Relaxed structures: Pt3Ge2

In Pt3Ge2, a fraction x of the Ge atoms was replaced by Si. Every composition used one cell of 10 atoms with 4 of these sites, and the atoms and the lattice relaxed.

Pt6SiGe3 (C2/m), relaxed in HISS:
{"group": "C2/m", "cell": {"a": 12.286, "b": 3.309, "c": 7.628, "beta": 90.27}, "sites": [["Ge", "2c", 0, 0, 0.5], ["Ge", "4i", 0.2417, 0.5, 0.2494], ["Pt", "4i", 0.034, 0.5, 0.2431], ["Pt", "4i", 0.1565, 0.5, 0.9448], ["Pt", "4i", 0.1582, 0.5, 0.5546], ["Si", "2a", 0, 0, 0]]}

Pt3SiGe (Cmcm), relaxed in r2SCAN:
{"group": "Cmcm", "cell": {"a": 3.452, "b": 12.081, "c": 7.503}, "sites": [["Ge", "4a", 0, 0, 0], ["Pt", "4c", 0, 0.4586, 0.75], ["Pt", "8f", 0, 0.3357, 0.0622], ["Si", "4c", 0, 0.2557, 0.75]]}

Pt3SiGe (Cmcm), relaxed in HISS:
{"group": "Cmcm", "cell": {"a": 3.392, "b": 12.055, "c": 7.491}, "sites": [["Ge", "4a", 0, 0, 0], ["Pt", "4c", 0, 0.4595, 0.75], ["Pt", "8f", 0, 0.3362, 0.0612], ["Si", "4c", 0, 0.2565, 0.75]]}

Pt3SiGe (Cmcm), relaxed in HSE06:
{"group": "Cmcm", "cell": {"a": 3.415, "b": 12.075, "c": 7.516}, "sites": [["Ge", "4a", 0, 0, 0], ["Pt", "4c", 0, 0.4591, 0.75], ["Pt", "8f", 0, 0.336, 0.0616], ["Si", "4c", 0, 0.2562, 0.75]]}

Pt6Si3Ge (C2/m), relaxed in r2SCAN:
{"group": "C2/m", "cell": {"a": 12.134, "b": 3.362, "c": 7.518, "beta": 90.76}, "sites": [["Ge", "2c", 0, 0, 0.5], ["Pt", "4i", 0.0408, 0.5, 0.2428], ["Pt", "4i", 0.1612, 0.5, 0.9395], ["Pt", "4i", 0.1633, 0.5, 0.5602], ["Si", "2a", 0, 0, 0], ["Si", "4i", 0.2433, 0.5, 0.2494]]}

Pt6Si3Ge (C2/m), relaxed in HISS:
{"group": "C2/m", "cell": {"a": 12.105, "b": 3.299, "c": 7.516, "beta": 90.67}, "sites": [["Ge", "2c", 0, 0, 0.5], ["Pt", "4i", 0.0404, 0.5, 0.2429], ["Pt", "4i", 0.1607, 0.5, 0.9402], ["Pt", "4i", 0.1627, 0.5, 0.5593], ["Si", "2a", 0, 0, 0], ["Si", "4i", 0.2424, 0.5, 0.2491]]}

Pt3Si2 (Cmcm), relaxed in r2SCAN:
{"group": "Cmcm", "cell": {"a": 3.267, "b": 12.13, "c": 7.566}, "sites": [["Pt", "4c", 0, 0.4598, 0.75], ["Pt", "8f", 0, 0.3403, 0.0579], ["Si", "4a", 0, 0, 0], ["Si", "4c", 0, 0.2574, 0.75]]}

Pt3Si2 (Cmcm), relaxed in HISS:
{"group": "Cmcm", "cell": {"a": 3.223, "b": 12.085, "c": 7.544}, "sites": [["Pt", "4c", 0, 0.4605, 0.75], ["Pt", "8f", 0, 0.3406, 0.0572], ["Si", "4a", 0, 0, 0], ["Si", "4c", 0, 0.2583, 0.75]]}
